PdAuBi8 (C222)

PdAuBi8 was built from PdAuSn8 (C222; itself made from AuSn4 by substitution) by replacing Sn by Bi.

Method
PBEsol: plane-wave DFT (VASP), gave the structure
PET-OMat-S: machine-learned potential, relaxed for itself

Computing times, on virtual CPUs of a shared server
Method | k-points | One run
PBEsol (VASP) | 6×6×5 | 4.6 min on 2 CPUs
r2SCAN (VASP) | 6×6×5 | 2.1 min on 16 CPUs
PET-OMat-S | n/a | under 1 s on 1 CPU
One run is the wall time to compute the 10-atom cell from scratch, at fixed geometry with those k-points, plus any analysis of its bands, orbitals and charges, which differs between methods.

A machine-learned potential finds that this structure, once disturbed, distorts and gains at least 11 meV per atom. The density of states is a broadened average over interpolated bands, and can be 20% or more from the value at the Fermi level itself.

Properties
Property | PBEsol | PET-OMat-S
Formation energy (eV/atom) | −0.054 | −0.020
Volume per atom (Å³) | 28.27 | 29.50
Density of states at E_F (states/eV per atom) | 0.58 | n/a

It has no band gap in PBEsol, and the states at the Fermi level are mainly Bi p.

Stability
At 0 K, PET-OMat-S finds almost no stiffness against one strain.

Structure
The crystal is orthorhombic (C222). Its primitive cell in POSCAR format:
PdAuBi8
1.0
3.3289 -6.2952 0
3.3289 6.2952 0
0 0 6.7444
Pd Bi Au
1 8 1
Direct
0 0 0
0.448 0.191 0.8369
0.552 0.809 0.8369
0.9577 0.7023 0.677
0.809 0.552 0.1631
0.7023 0.9577 0.323
0.191 0.448 0.1631
0.2977 0.0423 0.323
0.0423 0.2977 0.677
0.5 0.5 0.5